Crystal record: Ba2SrMgAg2 (I4/mmm)

Ba2SrMgAg2 was built from Ba3MgAg2 (P4/mmm) by replacing 33.3% of the Ba by Sr in an ordered pattern.

r2SCAN: meta-GGA DFT, gave the structure
HSE06: hybrid DFT, relaxed for itself
PBEsol: plane-wave DFT, relaxed for itself
PET-MAD-S 1.6: machine-learned potential, relaxed for itself

Computing times, on virtual CPUs of a shared AMD EPYC server
Method | k-points | One run
r2SCAN | 6×6×6 | 2.5 min on 1 CPU
PBEsol | 6×6×6 | 92 s on 1 CPU
HSE06 | 6×6×6 | 58 s on 16 CPUs
PET-MAD-S 1.6 | n/a | under 1 s on 1 CPU
One run is the wall time to compute the 12-atom cell from scratch, at fixed geometry with those k-points, plus any analysis of its bands, orbitals and charges, which differs between methods.

HSE06 tends to make a metal's bands too wide and its moments too large, so a GGA is often nearer to measurement. The density of states is a broadened average over interpolated bands, and can be 20% or more from the value at the Fermi level itself.

data_Ba2SrMgAg2
_symmetry_space_group_name_H-M 'I4/mmm'
_symmetry_Int_Tables_number 139
_cell_length_a 5.774
_cell_length_b 5.774
_cell_length_c 25.092
_cell_angle_alpha 90
_cell_angle_beta 90
_cell_angle_gamma 90
loop_
_atom_site_label
_atom_site_fract_x
_atom_site_fract_y
_atom_site_fract_z
Mg1 0 0.5 0.25
Ag1 0 0.5 0.0842
Ba1 0 0 0
Ba2 0 0 0.5
Sr1 0 0 0.157
Ba3 0 0 0.3401

At 0 K, r2SCAN finds no imaginary vibration at the zone centre.

Formation energy (eV/atom): r2SCAN gives −0.162, HSE06 gives −0.158, PBEsol gives −0.155, PET-MAD-S 1.6 gives −0.188
Volume per atom (Å³): r2SCAN gives 34.86, HSE06 gives 35.98, PBEsol gives 32.88, PET-MAD-S 1.6 gives 34.46
Bulk modulus (GPa): PBEsol gives 25, PET-MAD-S 1.6 gives 26
Density of states within 0.4 eV of E_F (states/eV per atom): r2SCAN gives 0.82, HSE06 gives 0.77, PBEsol gives 0.82
Shear modulus (GPa): PBEsol gives 13, PET-MAD-S 1.6 gives 13
Debye temperature from elasticity (K): PBEsol gives 164, PET-MAD-S 1.6 gives 166

It has no band gap in r2SCAN. It has none in HSE06 either.